CuZnNI (R3m)

This crystal was built from MgZnNCl (R3m; itself made from MgO by substitution) by replacing Cl by I, then replacing Mg by Cu.

PBE: plane-wave DFT, gave the structure
SevenNet-0: machine-learned potential, relaxed for itself

Computing times, on virtual CPUs of a shared Intel Xeon (Granite Rapids) server
Method | k-points | One run
PBE | 13×13×13 | 1.7 min on 1 CPU
SevenNet-0 | n/a | under 1 s on 1 CPU
One run is the wall time to compute the 4-atom cell from scratch, at fixed geometry with those k-points, plus any analysis of its bands, orbitals and charges, which differs between methods.

A machine-learned potential finds that this structure, once disturbed, distorts and gains at least 254 meV per atom. The density of states is a broadened average over interpolated bands, and can be 20% or more from the value at the Fermi level itself. The formation energy's elemental references include the I2 molecule. The Fermi velocity is from interpolated bands, which at times puts it 10 to 20% too low.

The crystal is trigonal (R3m). Its primitive cell in POSCAR format:
CuZnNI
1.0
3.42 0 0
-1.71 -2.9618 0
0 1.9745 -7.1107
N Cu I Zn
1 1 1 1
Direct
0.7561 0.5121 0.2682
0.0294 0.0589 0.0883
0.2687 0.5374 0.8061
0.4458 0.8916 0.3374

Property | PBE | SevenNet-0
Formation energy (eV/atom) | 0.476 | 0.337
Volume per atom (Å³) | 18.01 | 18.16
Density of states at E_F (states/eV per atom) | 0.86 | n/a
Mean Fermi velocity (10⁵ m/s) | 2.7 | n/a

It has no band gap in PBE, and the states at the Fermi level are mainly Cu d, I p and N p.

At 0 K, SevenNet-0 finds it unstable, with imaginary vibration at the zone centre (down to 47i cm⁻¹). In PBE it is unstable against its elements.